Tetragonal Sr4PbSe5 from first principles

This crystal was built from Sr4PbS5 (I4/mmm) by replacing S by Se.

r2SCAN: meta-GGA DFT (VASP), gave the structure
HSE06: hybrid DFT (VASP), at the r2SCAN geometry
PBEsol: plane-wave DFT (VASP), relaxed for itself
SevenNet-l3i5: machine-learned potential, relaxed for itself

Computing times, on virtual CPUs of a shared Intel Xeon server
Method | k-points | One run
r2SCAN (VASP) | 6×6×6 | 3.2 min on 6 CPUs
PBEsol (VASP) | 6×6×6 | 3.8 min on 1 CPU
LAK (VASP) | 6×6×6 | 16 min on 2 CPUs
TASK (VASP) | 6×6×6 | 6.3 min on 2 CPUs
HSE06 (VASP) | 3×3×3 | 5 min on 8 CPUs
SevenNet-l3i5 | n/a | under 1 s on 1 CPU
One run is the wall time to compute the 10-atom cell from scratch, at fixed geometry with those k-points, plus any analysis of its bands, orbitals and charges, which differs between methods.

Spin-orbit coupling is left out of the properties listed below, though the crystal holds Pb.

data_Sr4PbSe5
_symmetry_space_group_name_H-M 'I4/mmm'
_symmetry_Int_Tables_number 139
_cell_length_a 4.425
_cell_length_b 4.425
_cell_length_c 31.336
_cell_angle_alpha 90
_cell_angle_beta 90
_cell_angle_gamma 90
loop_
_atom_site_label
_atom_site_fract_x
_atom_site_fract_y
_atom_site_fract_z
Se1 0 0 0.5
Se2 0 0 0.0996
Se3 0 0 0.3002
Sr1 0 0 0.2
Sr2 0 0 0.401
Pb1 0 0 0

Sr has 6 Se at 3.10 to 3.16 Å; Pb has 6 Se at 3.12 to 3.13 Å.

Property | r2SCAN | HSE06 | PBEsol | SevenNet-l3i5
Band gap (eV) | 1.65 | 1.82 | 1.22 | n/a
Formation energy (eV/atom) | −2.038 | n/a | −1.765 | −1.765
Volume per atom (Å³) | 30.67 | n/a | 29.60 | 31.08
Bulk modulus (GPa) | n/a | n/a | n/a | 41
Harmonic-mean electron mass (m_e) | 0.208 | n/a | 0.181 | n/a
Harmonic-mean hole mass (m_e) | 0.25 | n/a | 0.21 | n/a

In r2SCAN the gap is direct; the valence edge is mainly Se p and Pb s; the conduction edge is mainly Pb p. TASK in the program VASP disagrees on the band gap, giving 2.35 eV.

At 0 K, SevenNet-l3i5 finds no imaginary vibration in a supercell of 40 atoms.